Relaxed structures: Ba2Ag4Bi3Sb

In Ba2Ag4Bi3Sb, one Bi atom in 9 (5-fold site) was replaced by Mn, Ge or Pb. All runs used one cell of 30 atoms, in which the atoms and the lattice relaxed.

Ba2Ag4Bi3Sb (C222), relaxed in PBEsol:
{"group": "C222", "cell": {"a": 6.924, "b": 6.963, "c": 11.538}, "sites": [["Ag", "2a", 0, 0, 0], ["Ag", "2b", 0, 0.5, 0], ["Ag", "4k", 0.25, 0.25, 0.6281], ["Ba", "4k", 0.25, 0.25, 0.2434], ["Bi", "2c", 0, 0.5, 0.5], ["Bi", "4k", 0.25, 0.25, 0.8692], ["Sb", "2d", 0, 0, 0.5]]}

Ba2Ag4Bi3Sb (C222), relaxed in r2SCAN:
{"group": "C222", "cell": {"a": 7.017, "b": 7.03, "c": 11.75}, "sites": [["Ag", "2a", 0, 0, 0], ["Ag", "2b", 0, 0.5, 0], ["Ag", "4k", 0.25, 0.25, 0.6284], ["Ba", "4k", 0.25, 0.25, 0.2435], ["Bi", "2c", 0, 0.5, 0.5], ["Bi", "4k", 0.25, 0.25, 0.8682], ["Sb", "2d", 0, 0, 0.5]]}

Ba2Ag4Bi3Sb (C222), relaxed in HSE06:
{"group": "C222", "cell": {"a": 6.901, "b": 6.903, "c": 12.179}, "sites": [["Ag", "2a", 0, 0, 0], ["Ag", "2b", 0, 0.5, 0], ["Ag", "4k", 0.25, 0.25, 0.3651], ["Ba", "4k", 0.25, 0.25, 0.7582], ["Bi", "2c", 0, 0.5, 0.5], ["Bi", "4k", 0.25, 0.25, 0.1334], ["Sb", "2d", 0, 0, 0.5]]}

Mn substituting for Bi (5-fold site) in Ba2Ag4Bi3Sb (C222), 1 in 9, spin-polarized, relaxed in PBEsol:
30
Lattice="-4.864 4.8679 0 -9.7641 -4.9041 0 0 0 11.5152" pbc="T T T"
Ag -4.876 -0.012 0.007
Ag -7.308 2.422 0.007
Bi -12.19 -0.03 1.444
Bi -7.336 -0.038 1.487
Bi -2.416 0.014 1.487
Ba -4.878 -2.446 2.766
Ba -4.874 2.421 2.766
Ba -9.758 -2.464 2.882
Ag -12.19 -0.03 4.253
Ag -7.343 -0.045 4.266
Ag -2.409 0.021 4.266
Sb -4.876 -0.012 5.737
Bi -7.308 2.422 5.733
Bi -7.31 -2.465 5.794
Sb -9.759 -0.016 5.788
Bi -2.443 2.441 5.794
Sb -4.857 4.86 5.788
Ag -9.758 -2.464 7.325
Ag -4.849 -2.417 7.31
Ag -4.903 2.393 7.31
Ba -12.19 -0.03 8.645
Ba -7.273 0.024 8.733
Ba -2.479 -0.048 8.733
Mn -9.758 -2.464 9.91
Bi -9.859 2.304 10.102
Bi -4.757 2.54 10.102
Ag -9.773 -4.616 11.451
Ag -11.907 -2.479 11.452
Ag -7.609 -2.449 11.452
Ag -9.744 -0.312 11.451

Mn substituting for Bi (5-fold site) in Ba2Ag4Bi3Sb (C222), 1 in 9, spin-polarized, relaxed in r2SCAN:
30
Lattice="-4.9226 4.9282 0 -9.8939 -4.9768 0 0 0 11.7146" pbc="T T T"
Ag -4.939 -0.016 0.01
Ag -7.4 2.448 0.011
Bi -12.347 -0.04 1.479
Bi -7.43 -0.044 1.527
Bi -2.448 0.012 1.527
Ba -4.945 -2.483 2.826
Ba -4.933 2.451 2.826
Ba -9.886 -2.505 2.937
Ag -7.445 -0.059 4.341
Ag -12.347 -0.04 4.327
Ag -2.432 0.027 4.341
Sb -4.939 -0.016 5.823
Bi -7.4 2.448 5.819
Bi -12.355 -2.505 5.893
Bi -7.417 -2.504 5.893
Sb -14.809 -0.055 5.886
Sb -9.885 -0.026 5.886
Ag -4.915 -2.45 7.416
Ag -4.963 2.417 7.416
Ag -9.886 -2.505 7.491
Ba -12.347 -0.04 8.768
Ba -2.524 -0.065 8.858
Ba -7.354 0.033 8.858
Mn -9.886 -2.505 10.135
Bi -9.981 2.33 10.237
Bi -4.819 2.566 10.237
Ag -9.908 -4.716 11.666
Ag -12.094 -2.527 11.667
Ag -7.678 -2.482 11.667
Ag -9.864 -0.294 11.666

Mn substituting for Bi (5-fold site) in Ba2Ag4Bi3Sb (C222), 1 in 9, spin-polarized, relaxed in HSE06:
30
Lattice="-4.922 4.9275 0 -9.8896 -4.9731 0 0 0 11.8035" pbc="T T T"
Ag -4.937 -0.015 0.006
Ag -7.398 2.449 0.006
Bi -12.343 -0.038 1.45
Bi -7.415 -0.03 1.563
Bi -2.459 -0.001 1.563
Ba -9.882 -2.502 2.917
Ba -4.937 -2.473 2.901
Ba -4.937 2.442 2.901
Ag -12.343 -0.038 4.306
Ag -7.462 -0.073 4.375
Ag -2.412 0.043 4.375
Sb -4.937 -0.015 5.849
Bi -7.398 2.449 5.848
Sb -9.866 -4.958 5.933
Bi -12.314 -2.484 5.938
Bi -7.45 -2.519 5.938
Sb -9.898 -0.046 5.933
Ag -4.927 -2.456 7.419
Ag -4.947 2.425 7.419
Ag -9.882 -2.502 7.638
Ba -12.343 -0.038 8.83
Ba -2.533 -0.076 8.872
Ba -7.341 0.046 8.872
Bi -9.944 2.367 10.233
Bi -4.853 2.53 10.233
Mn -9.882 -2.502 10.379
Ag -9.941 -4.885 11.788
Ag -12.261 -2.563 11.791
Ag -7.503 -2.441 11.791
Ag -9.822 -0.119 11.788

Ge substituting for Bi (5-fold site) in Ba2Ag4Bi3Sb (C222), 1 in 9, relaxed in PBEsol:
30
Lattice="-4.8566 4.8657 0 -9.7533 -4.9057 0 0 0 11.4848" pbc="T T T"
Ag -4.87 -0.013 0.003
Ag -7.298 2.419 0.006
Bi -12.175 -0.033 1.449
Bi -7.331 -0.044 1.48
Bi -2.409 0.018 1.48
Ba -9.742 2.404 2.738
Ba -4.854 2.435 2.738
Ba -9.747 -2.466 2.875
Ag -12.175 -0.033 4.245
Ag -7.309 -0.026 4.262
Ag -2.431 -0.001 4.262
Bi -12.183 -2.47 5.775
Bi -7.31 -2.463 5.775
Sb -9.742 -0.026 5.774
Sb -4.87 -0.013 5.76
Bi -7.298 2.419 5.757
Sb -4.855 4.865 5.774
Ag -9.747 -2.466 7.34
Ag -4.864 -2.437 7.307
Ag -4.876 2.41 7.307
Ba -12.175 -0.033 8.676
Ba -7.312 -0.026 8.726
Ba -2.428 -0.001 8.726
Ge -9.747 -2.466 9.84
Bi -9.828 2.32 10.099
Bi -4.768 2.519 10.099
Ag -9.749 -4.584 11.368
Ag -11.86 -2.47 11.374
Ag -7.633 -2.463 11.374
Ag -9.744 -0.348 11.368

Ge substituting for Bi (5-fold site) in Ba2Ag4Bi3Sb (C222), 1 in 9, relaxed in r2SCAN:
30
Lattice="-4.9143 4.9259 0 -9.8626 -4.9599 0 0 0 11.6827" pbc="T T T"
Ag -4.926 -0.011 0.007
Ag -7.383 2.452 0.011
Bi -12.314 -0.028 1.487
Bi -7.416 -0.043 1.516
Bi -2.435 0.02 1.516
Ba -9.857 2.434 2.784
Ba -4.908 2.469 2.784
Ba -9.857 -2.491 2.925
Ag -12.314 -0.028 4.319
Ag -7.396 -0.028 4.333
Ag -2.455 0.005 4.333
Sb -4.926 -0.011 5.85
Bi -7.383 2.452 5.847
Bi -12.316 -2.492 5.877
Bi -7.398 -2.49 5.877
Sb -14.774 -0.035 5.876
Sb -9.854 -0.022 5.876
Ag -4.916 -2.456 7.426
Ag -4.935 2.433 7.426
Ag -9.857 -2.491 7.491
Ba -12.314 -0.028 8.833
Ba -7.398 -0.023 8.874
Ba -2.454 0 8.874
Ge -9.857 -2.491 10.019
Bi -9.933 2.362 10.25
Bi -4.832 2.542 10.25
Ag -9.856 -4.633 11.561
Ag -11.995 -2.492 11.568
Ag -7.719 -2.49 11.568
Ag -9.858 -0.35 11.561

Ge substituting for Bi (5-fold site) in Ba2Ag4Bi3Sb (C222), 1 in 9, relaxed in HSE06:
30
Lattice="-4.8759 4.8929 0 -9.7814 -4.9226 0 0 0 11.8793" pbc="T T T"
Ag -4.886 -0.01 0.01
Ag -7.324 2.437 0.015
Bi -12.214 -0.025 1.509
Bi -7.357 -0.04 1.555
Bi -2.415 0.02 1.555
Ba -9.776 2.422 2.828
Ba -4.871 2.451 2.828
Ba -9.776 -2.471 2.942
Ag -12.214 -0.025 4.344
Ag -7.343 -0.035 4.376
Ag -2.428 0.015 4.376
Sb -4.886 -0.01 5.943
Bi -7.324 2.437 5.938
Bi -12.207 -2.461 5.978
Bi -7.346 -2.481 5.978
Sb -14.647 -0.032 5.978
Sb -9.782 -0.018 5.978
Ag -4.876 -2.431 7.573
Ag -4.896 2.412 7.573
Ag -9.776 -2.471 7.671
Ba -12.214 -0.025 8.993
Ba -7.341 -0.021 9.023
Ba -2.43 0.001 9.023
Ge -9.776 -2.471 10.218
Bi -9.847 2.357 10.399
Bi -4.8 2.516 10.399
Ag -9.782 -4.638 11.761
Ag -11.938 -2.48 11.773
Ag -7.615 -2.462 11.773
Ag -9.771 -0.305 11.761

Pb substituting for Bi (5-fold site) in Ba2Ag4Bi3Sb (C222), 1 in 9, relaxed in PBEsol:
30
Lattice="-4.9017 4.9067 0 -9.7966 -4.8998 0 0 0 11.5498" pbc="T T T"
Ag -4.899 0.002 0.002
Ag -7.35 2.456 0.002
Bi -12.249 0.006 1.493
Bi -7.352 0.002 1.515
Bi -2.447 0.003 1.515
Ba -9.798 -2.448 2.84
Ba -9.802 2.453 2.809
Ba -4.898 2.458 2.809
Ag -12.249 0.006 4.286
Ag -7.351 0 4.295
Ag -2.448 0.005 4.295
Bi -7.337 -2.449 5.78
Sb -9.796 0.013 5.78
Sb -4.899 0.002 5.776
Bi -7.35 2.456 5.773
Bi -2.462 2.454 5.78
Sb -4.904 4.898 5.78
Ag -9.798 -2.448 7.246
Ag -4.89 -2.442 7.286
Ag -4.909 2.447 7.286
Ba -12.249 0.006 8.711
Ba -7.335 0.018 8.727
Ba -2.464 -0.014 8.727
Pb -9.798 -2.448 9.989
Bi -9.836 2.422 10.071
Bi -4.864 2.489 10.071
Ag -9.808 -4.818 11.536
Ag -12.166 -2.459 11.541
Ag -7.429 -2.437 11.541
Ag -9.787 -0.077 11.536

Pb substituting for Bi (5-fold site) in Ba2Ag4Bi3Sb (C222), 1 in 9, relaxed in r2SCAN:
30
Lattice="-4.9545 4.9617 0 -9.9171 -4.9699 0 0 0 11.7458" pbc="T T T"
Ag -4.957 -0.003 0.006
Ag -7.434 2.478 0.007
Bi -12.393 -0.007 1.535
Bi -7.443 -0.01 1.548
Bi -2.471 0.004 1.548
Ba -9.916 -2.488 2.896
Ba -9.917 2.473 2.856
Ba -4.952 2.483 2.856
Ag -12.393 -0.007 4.364
Ag -7.441 -0.008 4.364
Ag -2.473 0.003 4.364
Bi -7.427 -2.484 5.88
Sb -9.911 0.004 5.88
Sb -4.957 -0.003 5.871
Bi -7.434 2.478 5.869
Bi -2.488 2.479 5.88
Sb -4.958 4.952 5.88
Ag -9.916 -2.488 7.38
Ag -4.948 -2.475 7.412
Ag -4.966 2.469 7.412
Ba -12.393 -0.007 8.848
Ba -7.418 0.014 8.871
Ba -2.496 -0.02 8.871
Pb -9.916 -2.488 10.156
Bi -9.953 2.44 10.232
Bi -4.916 2.517 10.232
Ag -9.924 -4.877 11.726
Ag -12.303 -2.496 11.733
Ag -7.528 -2.479 11.733
Ag -9.908 -0.098 11.726

Pb substituting for Bi (5-fold site) in Ba2Ag4Bi3Sb (C222), 1 in 9, relaxed in HSE06:
30
Lattice="-4.9184 4.9291 0 -9.8558 -4.948 0 0 0 11.9216" pbc="T T T"
Ag -12.261 -2.505 0
Ag -7.445 -2.455 0
Ag -4.925 -0.006 0.007
Ag -7.384 2.458 0.008
Bi -12.312 -0.016 1.547
Bi -7.391 -0.011 1.586
Bi -2.458 -0.002 1.586
Ba -9.853 -2.48 2.907
Ba -9.849 2.451 2.907
Ba -4.919 2.465 2.907
Ag -12.312 -0.016 4.382
Ag -7.397 -0.019 4.405
Ag -2.452 0.007 4.405
Bi -12.313 -2.476 5.966
Bi -7.393 -2.484 5.966
Sb -9.854 -0.008 5.967
Sb -4.925 -0.006 5.958
Bi -7.384 2.458 5.955
Sb -4.914 4.925 5.967
Ag -4.924 -2.466 7.538
Ag -4.926 2.453 7.538
Ag -9.853 -2.48 7.553
Ba -12.312 -0.016 8.985
Ba -7.37 0.011 8.991
Ba -2.48 -0.024 8.991
Pb -9.853 -2.48 10.339
Bi -9.885 2.422 10.36
Bi -4.883 2.495 10.36
Ag -9.876 -4.891 11.911
Ag -9.83 -0.069 11.911
